Crystal record: Ti2Se2STe (P3m1)

This crystal was derived from Mo2Se3Te (P3m1; itself made from MoSe2 by substitution) by replacing Mo by Ti, then replacing 33.3% of the Se by S in an ordered pattern.

How was it computed?
GPAW relaxed the cell in PBE+D3(BJ), with GPAW's PBE PAW data sets, plane waves to 550 eV, Gaussian smearing of 0.1 eV, D3(BJ) dispersion. That geometry also served for r2SCAN+rVV10 (VASP).

Computing times, on virtual CPUs of a shared server
Method | k-points | One run
PBE+D3(BJ) (GPAW) | 12×12×3 | 1.7 min on 2 CPUs
r2SCAN+rVV10 (VASP) | 12×12×3 | not given
One run is the wall time to compute the 6-atom cell from scratch, at fixed geometry with those k-points, plus any analysis of its bands, orbitals and charges, which differs between methods.

The density of states is a broadened average over interpolated bands, and can be 20% or more from the value at the Fermi level itself. The formation energy's elemental references include the S8 molecule.

Where are the atoms?
The crystal is trigonal (P3m1). Its primitive cell in extended XYZ format, in Å:
6
Lattice="1.7193 2.9779 0 -3.4386 0 0 0 0 12.5392" pbc="T T T"
S 0 1.985 11.013
Se 0 1.985 7.94
Se 0 0 1.336
Ti 0 0 9.617
Ti 0 1.985 2.868
Te 0 0 4.843

What does the calculation predict?
Property | PBE+D3(BJ) | r2SCAN+rVV10
Formation energy (eV/atom) | −0.963 | n/a
Volume per atom (Å³) | 21.40 | n/a
Density of states within 0.4 eV of E_F (states/eV per atom) | 0.61 | 0.50

It has no band gap in PBE+D3(BJ), and the states at the Fermi level are mainly Ti d.

What is known of its stability?
Its PBE+D3(BJ) energy of mixing from Ti2Se3Te and Ti2S3Te in the P3m1 structure is +4 meV/atom.